Crystal record: MgMn7O12 (R-3)

The starting structure is that of Mn7CdO12 (R-3), with Cd replaced by Mg.

VASP relaxed the atoms and the lattice in PBE+U, with PBE PAW potentials (O, Mg, Mn_pv), a 520 eV cutoff, Gaussian smearing of 0.05 eV, U = 3.9 eV on Mn d and 4×4×4 k-points along the computed cell's own vectors. r2SCAN was run once at that geometry, with no U, from the same starting spins. The spins are collinear and spin–orbit coupling is left out, so no moment has an orbital part. An atom's moment is the part within a sphere round it, so the atoms' moments needn't add up to the cell's. In a test, such moments on V to Ni lay typically 0.2 to 0.4 μB from measured ordered moments. In a test, a search of spin orders like the one below ended with antiparallel spins for three in four known antiferromagnets, and with parallel ones for seven in eight ferromagnets.

Computing times, on virtual CPUs of a shared Intel Xeon server
Method | k-points | Work | Runs | Total CPU time
PBE+U (VASP) | 4×4×4 | 1 cell of 20 atoms, relaxed | 6 | 1.7 h
r2SCAN (VASP) | 4×4×4 | 1 cell of 20 atoms, fixed geometry | 1 | 23 min
A total includes any relaxation, mostly from another method's geometry, and further runs for band edges, spin states, other properties or references, whose cells and meshes can differ.

A machine-learned potential finds that the relaxed structure, once disturbed, distorts and gains about 13 meV per atom or more. In a metal, r2SCAN tends to overstate moments. The PBE+U formation energy is against the pure elements, each relaxed by the same method but with no U on Mn. It includes the fitted corrections of Wang et al. (2021) that the Materials Project uses: −0.687 eV for each O and −1.668 eV for each Mn. In a test on known compounds, such values lay typically 0.05 eV per atom from measured enthalpies, and over 0.18 in one case of ten. It doesn't show whether the crystal is stable against other compounds.

Property | Method and value
Net spin moment of the 20-atom cell | PBE+U gives 27.00 μB, r2SCAN gives 26.98 μB
Formation energy | PBE+U gives −2.006 eV/atom
Volume | PBE+U gives 10.38 Å³ per atom

In PBE+U the state given has parallel spins, and no gap or one of under 0.1 eV. Its spins started with sizes of 5 μB on Mn. The crystal was first relaxed from a start with parallel spins, and two other patterns of signs were then tried at that geometry. The first state is the one given. The nearest other had antiparallel spins that don't cancel, with a net moment of 3.00 μB for this cell, and lay 67 meV per atom of Mn above it. An order that wasn't tried may lie lower. The relaxation kept the symmetry of the atoms and their starting spins. Any distortions of under 0.02 Å were then averaged out.

The crystal is trigonal, R-3 (No. 148, hexagonal axes), with a = 10.587 Å, c = 6.417 Å. These and the sites are of the conventional cell, and the computed one has 20 atoms.

Element | Site | Position | Spin moment in PBE+U (μB) | Spin moment in r2SCAN (μB)
O | 18f | 0.0477, 0.2716, 0.0824 | −0.07 | 0.01
O | 18f | 0.1545, 0.1428, 0.3171 | −0.08 | −0.01
Mg | 3a | 0, 0, 0 | 0.01 | 0.01
Mn | 9e | 0, 1/2, 0 | 4.00 | 3.89
Mn | 9d | 0, 1/2, 1/2 | 3.84 | 3.65
Mn | 3b | 0, 0, 1/2 | 3.61 | 3.44